InGa2P2As (Cm)

The starting structure is that of GaP (F-43m), with 1/3 of the P replaced by As and 1/3 of the Ga replaced by In in one ordered arrangement.

How was it computed?
VASP relaxed the cell in r2SCAN, with PBE PAW potentials (P, Ga_d, As, In_d), a 450 eV cutoff, Gaussian smearing of 0.02 eV. That geometry also served for the hybrid HSE06@PBE (GPAW). A copy was also relaxed with PBEsol (VASP).

Computing times, on virtual CPUs of a shared Intel Xeon server
Method | k-points | One run
r2SCAN (VASP) | 7×7×5 | not given
PBEsol (VASP) | 7×7×5 | not given
HSE06@PBE (GPAW) | 4×4×3 | 1.8 min on 2 CPUs
One run is the wall time to compute the 6-atom cell from scratch, at fixed geometry with those k-points, plus any analysis of its bands, orbitals and charges, which differs between methods.

The formation energy's elemental references include orthorhombic P.

What does the calculation predict?
Band gap (eV): r2SCAN gives 1.30, HSE06@PBE gives 1.59, PBEsol gives 0.81
Formation energy (eV/atom): r2SCAN gives −0.443, PBEsol gives −0.303
Volume per atom (Å³): r2SCAN gives 22.77, PBEsol gives 22.58
Bulk modulus (GPa): PBEsol gives 73

In r2SCAN the gap is direct; the valence edge is mainly P p and As p; the conduction edge is mainly Ga s and P s.

What is known of its stability?
At 0 K, PBEsol finds no imaginary vibration at the zone centre.

Where are the atoms?
data_InGa2P2As
_symmetry_space_group_name_H-M 'Cm'
_symmetry_Int_Tables_number 8
_cell_length_a 13.269
_cell_length_b 4.003
_cell_length_c 5.686
_cell_angle_alpha 90
_cell_angle_beta 115.22
_cell_angle_gamma 90
loop_
_atom_site_label
_atom_site_fract_x
_atom_site_fract_y
_atom_site_fract_z
P1 0.4923 0 0.2286
P2 0.1662 0 0.9435
Ga1 0.0018 0 0.0071
Ga2 0.3353 0 0.3239
As1 0.8418 0 0.5793
In1 0.6626 0 0.6674